Relaxed structures: Co2Al2Si

In Co2Al2Si, one Al atom in 12 was replaced by Cd, In or Pb. All runs used one cell of 30 atoms, in which the atoms and the lattice relaxed.

Co2Al2Si (P-3m1), relaxed in r2SCAN+rVV10:
{"group": "P-3m1", "cell": {"a": 3.855, "c": 4.895}, "sites": [["Al", "2d", "1/3", "2/3", 0.6441], ["Co", "2d", "1/3", "2/3", 0.1383], ["Si", "1a", 0, 0, 0]]}

Cd substituting for Al in Co2Al2Si (P-3m1), 1 in 12, relaxed in r2SCAN:
{"group": "P31m", "cell": {"a": 6.705, "c": 9.918}, "sites": [["Al", "1a", 0, 0, 0.1818], ["Al", "2b", "1/3", "2/3", 0.177], ["Al", "2b", "1/3", "2/3", 0.6756], ["Al", "3c", 0, 0.6587, 0.8253], ["Al", "3c", 0, 0.6644, 0.3205], ["Cd", "1a", 0, 0, 0.688], ["Co", "1a", 0, 0, 0.4286], ["Co", "1a", 0, 0, 0.9444], ["Co", "2b", "1/3", "2/3", 0.4283], ["Co", "2b", "1/3", "2/3", 0.9312], ["Co", "3c", 0, 0.6608, 0.5638], ["Co", "3c", 0, 0.6658, 0.0707], ["Si", "3c", 0, 0.3342, 0.0033], ["Si", "3c", 0, 0.3342, 0.4941]]}

Cd substituting for Al in Co2Al2Si (P-3m1), 1 in 12, relaxed in PBEsol:
{"group": "P31m", "cell": {"a": 6.696, "c": 9.915}, "sites": [["Al", "1a", 0, 0, 0.8181], ["Al", "2b", "1/3", "2/3", 0.3238], ["Al", "2b", "1/3", "2/3", 0.8225], ["Al", "3c", 0, 0.3354, 0.6798], ["Al", "3c", 0, 0.3398, 0.1756], ["Cd", "1a", 0, 0, 0.3122], ["Co", "1a", 0, 0, 0.0558], ["Co", "1a", 0, 0, 0.5713], ["Co", "2b", "1/3", "2/3", 0.0688], ["Co", "2b", "1/3", "2/3", 0.5714], ["Co", "3c", 0, 0.3343, 0.9296], ["Co", "3c", 0, 0.3395, 0.4362], ["Si", "3c", 0, 0.6659, 0.9969], ["Si", "3c", 0, 0.6664, 0.5052]]}

Cd substituting for Al in Co2Al2Si (P-3m1), 1 in 12, relaxed in r2SCAN+rVV10:
{"group": "P31m", "cell": {"a": 6.692, "c": 9.899}, "sites": [["Al", "1a", 0, 0, 0.8182], ["Al", "2b", "1/3", "2/3", 0.3242], ["Al", "2b", "1/3", "2/3", 0.8229], ["Al", "3c", 0, 0.3356, 0.6796], ["Al", "3c", 0, 0.341, 0.1749], ["Cd", "1a", 0, 0, 0.3121], ["Co", "1a", 0, 0, 0.0558], ["Co", "1a", 0, 0, 0.5713], ["Co", "2b", "1/3", "2/3", 0.0689], ["Co", "2b", "1/3", "2/3", 0.5716], ["Co", "3c", 0, 0.3342, 0.9293], ["Co", "3c", 0, 0.339, 0.4361], ["Si", "3c", 0, 0.6658, 0.5058], ["Si", "3c", 0, 0.6658, 0.9967]]}

Cd substituting for Al in Co2Al2Si (P-3m1), 1 in 12, relaxed in HSE06:
{"group": "P31m", "cell": {"a": 6.666, "c": 9.904}, "sites": [["Al", "1a", 0, 0, 0.8187], ["Al", "2b", "1/3", "2/3", 0.326], ["Al", "2b", "1/3", "2/3", 0.8238], ["Al", "3c", 0, 0.3367, 0.6789], ["Al", "3c", 0, 0.3431, 0.1735], ["Cd", "1a", 0, 0, 0.3116], ["Co", "1a", 0, 0, 0.0547], ["Co", "1a", 0, 0, 0.5715], ["Co", "2b", "1/3", "2/3", 0.0687], ["Co", "2b", "1/3", "2/3", 0.5717], ["Co", "3c", 0, 0.3345, 0.9293], ["Co", "3c", 0, 0.3378, 0.4371], ["Si", "3c", 0, 0.6649, 0.5058], ["Si", "3c", 0, 0.6661, 0.9963]]}

In substituting for Al in Co2Al2Si (P-3m1), 1 in 12, relaxed in r2SCAN:
{"group": "P31m", "cell": {"a": 6.71, "c": 9.913}, "sites": [["Al", "1a", 0, 0, 0.1806], ["Al", "2b", "1/3", "2/3", 0.1775], ["Al", "2b", "1/3", "2/3", 0.6754], ["Al", "3c", 0, 0.6537, 0.8262], ["Al", "3c", 0, 0.6654, 0.3207], ["Co", "1a", 0, 0, 0.4283], ["Co", "1a", 0, 0, 0.9411], ["Co", "2b", "1/3", "2/3", 0.4283], ["Co", "2b", "1/3", "2/3", 0.9319], ["Co", "3c", 0, 0.6608, 0.5651], ["Co", "3c", 0, 0.666, 0.0709], ["In", "1a", 0, 0, 0.6867], ["Si", "3c", 0, 0.3334, 0.004], ["Si", "3c", 0, 0.3345, 0.4923]]}

In substituting for Al in Co2Al2Si (P-3m1), 1 in 12, relaxed in PBEsol:
{"group": "P31m", "cell": {"a": 6.702, "c": 9.912}, "sites": [["Al", "1a", 0, 0, 0.1808], ["Al", "2b", "1/3", "2/3", 0.178], ["Al", "2b", "1/3", "2/3", 0.6758], ["Al", "3c", 0, 0.3345, 0.3203], ["Al", "3c", 0, 0.3455, 0.8256], ["Co", "1a", 0, 0, 0.4284], ["Co", "1a", 0, 0, 0.941], ["Co", "2b", "1/3", "2/3", 0.4285], ["Co", "2b", "1/3", "2/3", 0.932], ["Co", "3c", 0, 0.3341, 0.0707], ["Co", "3c", 0, 0.3391, 0.565], ["In", "1a", 0, 0, 0.6867], ["Si", "3c", 0, 0.6658, 0.4927], ["Si", "3c", 0, 0.6667, 0.0038]]}

In substituting for Al in Co2Al2Si (P-3m1), 1 in 12, relaxed in r2SCAN+rVV10:
{"group": "P31m", "cell": {"a": 6.698, "c": 9.893}, "sites": [["Al", "1a", 0, 0, 0.1806], ["Al", "2b", "1/3", "2/3", 0.1775], ["Al", "2b", "1/3", "2/3", 0.6755], ["Al", "3c", 0, 0.6539, 0.826], ["Al", "3c", 0, 0.6654, 0.3206], ["Co", "1a", 0, 0, 0.4285], ["Co", "1a", 0, 0, 0.941], ["Co", "2b", "1/3", "2/3", 0.4284], ["Co", "2b", "1/3", "2/3", 0.9318], ["Co", "3c", 0, 0.661, 0.5652], ["Co", "3c", 0, 0.666, 0.0708], ["In", "1a", 0, 0, 0.6867], ["Si", "3c", 0, 0.3334, 0.0039], ["Si", "3c", 0, 0.3345, 0.4924]]}

In substituting for Al in Co2Al2Si (P-3m1), 1 in 12, relaxed in HSE06:
{"group": "P31m", "cell": {"a": 6.671, "c": 9.893}, "sites": [["Al", "1a", 0, 0, 0.1798], ["Al", "2b", "1/3", "2/3", 0.1767], ["Al", "2b", "1/3", "2/3", 0.6739], ["Al", "3c", 0, 0.3352, 0.3213], ["Al", "3c", 0, 0.3469, 0.8273], ["Co", "1a", 0, 0, 0.4286], ["Co", "1a", 0, 0, 0.9414], ["Co", "2b", "1/3", "2/3", 0.4282], ["Co", "2b", "1/3", "2/3", 0.9321], ["Co", "3c", 0, 0.3343, 0.0708], ["Co", "3c", 0, 0.3387, 0.5644], ["In", "1a", 0, 0, 0.6865], ["Si", "3c", 0, 0.6651, 0.4927], ["Si", "3c", 0, 0.667, 0.0041]]}

Pb substituting for Al in Co2Al2Si (P-3m1), 1 in 12, relaxed in r2SCAN:
{"group": "P31m", "cell": {"a": 6.722, "c": 9.946}, "sites": [["Al", "1a", 0, 0, 0.1812], ["Al", "2b", "1/3", "2/3", 0.1776], ["Al", "2b", "1/3", "2/3", 0.6735], ["Al", "3c", 0, 0.644, 0.8279], ["Al", "3c", 0, 0.6655, 0.3203], ["Co", "1a", 0, 0, 0.4285], ["Co", "1a", 0, 0, 0.9437], ["Co", "2b", "1/3", "2/3", 0.4273], ["Co", "2b", "1/3", "2/3", 0.9321], ["Co", "3c", 0, 0.6618, 0.5651], ["Co", "3c", 0, 0.6657, 0.0714], ["Pb", "1a", 0, 0, 0.6904], ["Si", "3c", 0, 0.3329, 0.007], ["Si", "3c", 0, 0.3372, 0.4868]]}

Pb substituting for Al in Co2Al2Si (P-3m1), 1 in 12, relaxed in PBEsol:
{"group": "P31m", "cell": {"a": 6.713, "c": 9.944}, "sites": [["Al", "1a", 0, 0, 0.1814], ["Al", "2b", "1/3", "2/3", 0.1781], ["Al", "2b", "1/3", "2/3", 0.6739], ["Al", "3c", 0, 0.3343, 0.3199], ["Al", "3c", 0, 0.3555, 0.8274], ["Co", "1a", 0, 0, 0.4284], ["Co", "1a", 0, 0, 0.9434], ["Co", "2b", "1/3", "2/3", 0.4274], ["Co", "2b", "1/3", "2/3", 0.9325], ["Co", "3c", 0, 0.3345, 0.0714], ["Co", "3c", 0, 0.3384, 0.5649], ["Pb", "1a", 0, 0, 0.6902], ["Si", "3c", 0, 0.6633, 0.4873], ["Si", "3c", 0, 0.6674, 0.0068]]}

Pb substituting for Al in Co2Al2Si (P-3m1), 1 in 12, relaxed in r2SCAN+rVV10:
{"group": "P31m", "cell": {"a": 6.709, "c": 9.925}, "sites": [["Al", "1a", 0, 0, 0.8188], ["Al", "2b", "1/3", "2/3", 0.3264], ["Al", "2b", "1/3", "2/3", 0.8224], ["Al", "3c", 0, 0.3345, 0.6797], ["Al", "3c", 0, 0.3557, 0.1723], ["Co", "1a", 0, 0, 0.0565], ["Co", "1a", 0, 0, 0.5714], ["Co", "2b", "1/3", "2/3", 0.0679], ["Co", "2b", "1/3", "2/3", 0.5726], ["Co", "3c", 0, 0.3343, 0.9286], ["Co", "3c", 0, 0.338, 0.4349], ["Pb", "1a", 0, 0, 0.3096], ["Si", "3c", 0, 0.6628, 0.513], ["Si", "3c", 0, 0.6671, 0.9932]]}

Pb substituting for Al in Co2Al2Si (P-3m1), 1 in 12, relaxed in HSE06:
{"group": "P31m", "cell": {"a": 6.678, "c": 9.931}, "sites": [["Al", "1a", 0, 0, 0.1797], ["Al", "2b", "1/3", "2/3", 0.1769], ["Al", "2b", "1/3", "2/3", 0.6722], ["Al", "3c", 0, 0.6447, 0.8292], ["Al", "3c", 0, 0.665, 0.3208], ["Co", "1a", 0, 0, 0.4293], ["Co", "1a", 0, 0, 0.9434], ["Co", "2b", "1/3", "2/3", 0.4274], ["Co", "2b", "1/3", "2/3", 0.9323], ["Co", "3c", 0, 0.6626, 0.5643], ["Co", "3c", 0, 0.665, 0.0714], ["Pb", "1a", 0, 0, 0.6898], ["Si", "3c", 0, 0.3322, 0.0069], ["Si", "3c", 0, 0.3377, 0.4875]]}
